Relaxed structures: SnCuO2

Films of SnCuO2 with (100) faces were cut to different thicknesses. Each has the bulk's composition, and bare surfaces. Indices refer to the conventional cell of the ordered crystal (P4/nmm). The in-plane lattice was held at the bulk's, and all atoms relaxed.

The (100) surface of SnCuO2 (P4/nmm), 7.7 Å film, relaxed in PBEsol (GPAW):
16
Lattice="3.8041 0 0 0 8.7251 0 0 0 18.7487" pbc="T T F"
Sn 1.902 8.158 6.4
O 0 0.389 6.512
Cu 1.902 5.657 6.662
O 0 5.602 6.777
O 1.902 0.074 8.405
Sn 0 1.302 8.518
O 1.902 4.581 8.478
Cu 0 4.849 8.491
Sn 1.902 7.423 10.23
Cu 1.902 3.876 10.258
O 0 4.144 10.271
O 0 8.651 10.343
O 1.902 3.123 11.972
Cu 0 3.068 12.087
O 1.902 8.336 12.237
Sn 0 0.568 12.349
